Relaxed structures: In2Ga3AlN6

One point defect at a time was put into In2Ga3AlN6: In-on-Ga antisite (site 1 of 3); Ga vacancy (site 2 of 3); Al-on-Ga antisite (site 3 of 3). The perfect cell has 24 atoms. Its lattice was held, and the atoms relaxed.

A neutral In-on-Ga antisite (site 1 of 3) in In2Ga3AlN6 (Pm), 24-atom cell, relaxed in PBE (VASP):
24
Lattice="-5.7356 3.3126 -0.0017 5.7356 3.3126 0.0017 -0.0025 -3.3126 -8.1894" pbc="T T T"
N -1.014 -1.554 -7.607
N -3.709 0 -7.595
N 1.908 0 -7.645
N -1.014 1.554 -7.607
In -3.818 0 -5.451
In 1.901 0 -5.463
In -0.955 -1.643 -5.443
In -0.955 1.643 -5.443
N -1.922 0 -4.581
N -4.774 1.649 -4.57
N 0.962 1.664 -4.568
N -1.916 3.313 -4.598
Al 0.959 1.663 -2.702
Ga -1.916 3.313 -2.664
Ga 3.81 3.313 -2.674
Al 0.959 4.962 -2.702
N 0.051 0 -2.228
N -2.92 1.658 -2.052
N 2.816 1.655 -2.05
N 0.049 3.313 -2.083
In 0.004 0 -0.095
Ga 2.866 1.649 -0.081
Ga -2.87 1.663 -0.082
Ga -0.001 3.313 -0.103

A neutral Ga vacancy (site 2 of 3) in In2Ga3AlN6 (Pm), 24-atom cell, spin-polarized, relaxed in PBE (VASP):
23
Lattice="-5.7356 3.3126 -0.0017 5.7356 3.3126 0.0017 -0.0025 -3.3126 -8.1894" pbc="T T T"
N -0.957 -1.656 -7.679
N -3.944 -0.198 -7.567
N 1.791 0.198 -7.565
N -0.719 1.656 -7.603
In -0.945 -1.656 -5.496
In -0.93 1.656 -5.493
In 1.901 0.004 -5.442
In 1.901 3.308 -5.442
N -1.897 0.008 -4.616
N -1.897 3.304 -4.616
N -4.787 1.656 -4.542
N 0.959 1.656 -4.499
Ga -1.922 3.327 -2.652
Ga 3.814 3.298 -2.651
Al 0.948 4.969 -2.658
Al 0.942 1.656 -2.626
N 2.817 1.656 -2.251
N 0.037 0 -2.083
N -2.913 1.656 -2.072
N 0.037 3.313 -2.083
Ga 0 0.014 -0.125
Ga -2.861 1.656 -0.112
Ga 0 3.299 -0.125

A neutral Al-on-Ga antisite (site 3 of 3) in In2Ga3AlN6 (Pm), 24-atom cell, relaxed in PBE (VASP):
24
Lattice="-5.7356 3.3126 -0.0017 5.7356 3.3126 0.0017 -0.0025 -3.3126 -8.1894" pbc="T T T"
N -0.957 -1.654 -7.659
N -0.957 1.654 -7.659
N -3.826 0 -7.648
N 1.906 0 -7.638
In -0.951 -1.647 -5.466
In 1.899 0 -5.454
In -0.951 1.647 -5.466
In 1.91 3.313 -5.447
N -1.911 3.313 -4.607
N -1.912 0 -4.547
N -4.783 1.655 -4.546
N 0.953 1.657 -4.544
Al 0.954 1.656 -2.669
Ga -1.912 3.313 -2.671
Al 3.824 3.313 -2.668
Al 0.954 4.969 -2.669
N 0 0 -2.093
N -2.893 1.614 -2.075
N 2.843 1.698 -2.073
N 0.048 3.313 -2.077
Ga 0.001 0 -0.11
Ga -2.872 1.652 -0.098
Ga 2.864 1.66 -0.097
Ga 0.006 3.313 -0.105
